Relaxed structures: Ba2SrTeO6

In Ba2SrTeO6, every Te atom was replaced by S, Se or W. Each began in the structure of Ba2SrTeO6, and the atoms and the lattice relaxed within its symmetry.

Ba2SrTeO6 (R-3), relaxed in PBEsol (VASP):
{"group": "R-3", "cell": {"a": 6.103, "c": 14.617}, "sites": [["Ba", "6c", 0, 0, 0.2525], ["O", "18f", 0.0398, 0.4634, 0.2433], ["Sr", "3a", 0, 0, 0], ["Te", "3b", 0, 0, 0.5]]}

Ba2SrTeO6 (R-3), relaxed in LDA (GPAW):
{"group": "R-3", "cell": {"a": 6.029, "c": 14.483}, "sites": [["Ba", "6c", 0, 0, 0.2516], ["O", "18f", 0.0391, 0.4706, 0.2428], ["Sr", "3a", 0, 0, 0], ["Te", "3b", 0, 0, 0.5]]}

Ba2SrSO6 (Fm-3m), relaxed in LDA (GPAW):
{"group": "Fm-3m", "cell": {"a": 8.072}, "sites": [["Ba", "8c", 0.25, 0.25, 0.25], ["O", "24e", 0, 0, 0.2916], ["S", "4b", 0, 0, 0.5], ["Sr", "4a", 0, 0, 0]]}

Ba2SrSeO6 (Fm-3m), relaxed in PBEsol (VASP):
{"group": "Fm-3m", "cell": {"a": 8.344}, "sites": [["Ba", "8c", 0.25, 0.25, 0.25], ["O", "24e", 0, 0, 0.2821], ["Se", "4b", 0, 0, 0.5], ["Sr", "4a", 0, 0, 0]]}

Ba2SrSeO6 (Fm-3m), relaxed in LDA (GPAW):
{"group": "Fm-3m", "cell": {"a": 8.27}, "sites": [["Ba", "8c", 0.25, 0.25, 0.25], ["O", "24e", 0, 0, 0.2819], ["Se", "4b", 0, 0, 0.5], ["Sr", "4a", 0, 0, 0]]}

Ba2SrWO6 (R-3), relaxed in PBEsol (VASP):
{"group": "R-3", "cell": {"a": 6.108, "c": 14.487}, "sites": [["Ba", "6c", 0, 0, 0.2537], ["O", "18f", 0.0449, 0.4543, 0.2436], ["Sr", "3a", 0, 0, 0], ["W", "3b", 0, 0, 0.5]]}

Ba2SrWO6 (R-3), relaxed in LDA (GPAW):
{"group": "R-3", "cell": {"a": 6.05, "c": 14.343}, "sites": [["Ba", "6c", 0, 0, 0.2527], ["O", "18f", 0.0443, 0.4583, 0.2434], ["Sr", "3a", 0, 0, 0], ["W", "3b", 0, 0, 0.5]]}

Ba2SrSeO6 (R-3), held on the lattice of Ba2SrTeO6, relaxed in PBEsol (VASP):
{"group": "R-3", "cell": {"a": 6.103, "c": 14.617}, "sites": [["Ba", "6c", 0, 0, 0.2528], ["O", "18f", 0.0492, 0.4994, 0.2398], ["Se", "3b", 0, 0, 0.5], ["Sr", "3a", 0, 0, 0]]}

Ba2SrSeO6 (R-3), held on the lattice of Ba2SrTeO6, relaxed in LDA (GPAW):
{"group": "R-3", "cell": {"a": 6.029, "c": 14.482}, "sites": [["Ba", "6c", 0, 0, 0.2518], ["O", "18f", 0.0473, 0.5126, 0.2396], ["Se", "3b", 0, 0, 0.5], ["Sr", "3a", 0, 0, 0]]}
